Relaxed structures: MoSi2

In MoSi2, a fraction x of the Si atoms was replaced by Ge. Every composition used one cell of 9 atoms with 6 of these sites, and the atoms and the lattice relaxed.

MoSi2 (P6222), relaxed in AM05 (VASP):
{"group": "P6_222", "cell": {"a": 4.564, "c": 6.559}, "sites": [["Mo", "3c", 0, 0.5, "2/3"], ["Si", "6i", 0.1641, 0.3282, 0]]}

Mo3Si4Ge2 (C2), relaxed in HISS (our DFT code):
{"group": "C2", "cell": {"a": 4.613, "b": 8.014, "c": 6.579, "beta": 90.25}, "sites": [["Ge", "4c", 0.2451, 0.9186, 0.8344], ["Mo", "2b", 0, 0.5008, 0.5], ["Mo", "4c", 0.2499, 0.7479, 0.1691], ["Si", "2b", 0, 0.1629, 0.5], ["Si", "2b", 0, 0.8341, 0.5], ["Si", "4c", 0.2463, 0.0846, 0.1714]]}

MoSiGe (P3212), relaxed in AM05 (VASP):
{"group": "P3_212", "cell": {"a": 4.663, "c": 6.655}, "sites": [["Ge", "3b", 0.1639, 0.3278, "5/6"], ["Mo", "3b", 0.5014, 0.0028, "5/6"], ["Si", "3b", 0.3342, 0.1671, 0.5]]}

MoSiGe (P3212), relaxed in r2SCAN+SOC (our DFT code):
{"group": "P3_212", "cell": {"a": 4.692, "c": 6.678}, "sites": [["Ge", "3b", 0.1636, 0.3272, "5/6"], ["Mo", "3b", 0.5015, 0.0031, "5/6"], ["Si", "3b", 0.3342, 0.1671, 0.5]]}

MoSiGe (P3212), relaxed in MS0 (VASP):
{"group": "P3_212", "cell": {"a": 4.675, "c": 6.679}, "sites": [["Ge", "3b", 0.0101, 0.505, 0.5], ["Mo", "3b", 0.3318, 0.1659, 0.5], ["Si", "3b", 0.1649, 0.3298, "5/6"]]}

MoSiGe (P3212), relaxed in HISS (our DFT code):
{"group": "P3_212", "cell": {"a": 4.653, "c": 6.61}, "sites": [["Ge", "3b", 0.1631, 0.3261, "5/6"], ["Mo", "3b", 0.5015, 0.003, "5/6"], ["Si", "3b", 0.3335, 0.1667, 0.5]]}

Mo3SiGe5 (C2), relaxed in HISS (our DFT code):
{"group": "C2", "cell": {"a": 4.718, "b": 8.186, "c": 6.669, "beta": 90.16}, "sites": [["Ge", "2b", 0, 0.8353, 0.5], ["Ge", "4c", 0.2461, 0.0841, 0.171], ["Ge", "4c", 0.249, 0.9173, 0.8345], ["Mo", "2b", 0, 0.4993, 0.5], ["Mo", "4c", 0.247, 0.248, 0.8305], ["Si", "2b", 0, 0.1667, 0.5]]}

MoGe2 (P6222), relaxed in r2SCAN+SOC (our DFT code):
{"group": "P6_222", "cell": {"a": 4.806, "c": 6.765}, "sites": [["Ge", "6i", 0.1665, 0.3329, 0], ["Mo", "3c", 0, 0.5, "2/3"]]}

MoGe2 (P6222), relaxed in MS0 (VASP):
{"group": "P6_222", "cell": {"a": 4.784, "c": 6.747}, "sites": [["Ge", "6i", 0.1667, 0.3333, 0], ["Mo", "3c", 0, 0.5, "2/3"]]}

MoGe2 (P6222), relaxed in HISS (our DFT code):
{"group": "P6_222", "cell": {"a": 4.756, "c": 6.699}, "sites": [["Ge", "6i", 0.1659, 0.3318, 0], ["Mo", "3c", 0, 0.5, "2/3"]]}
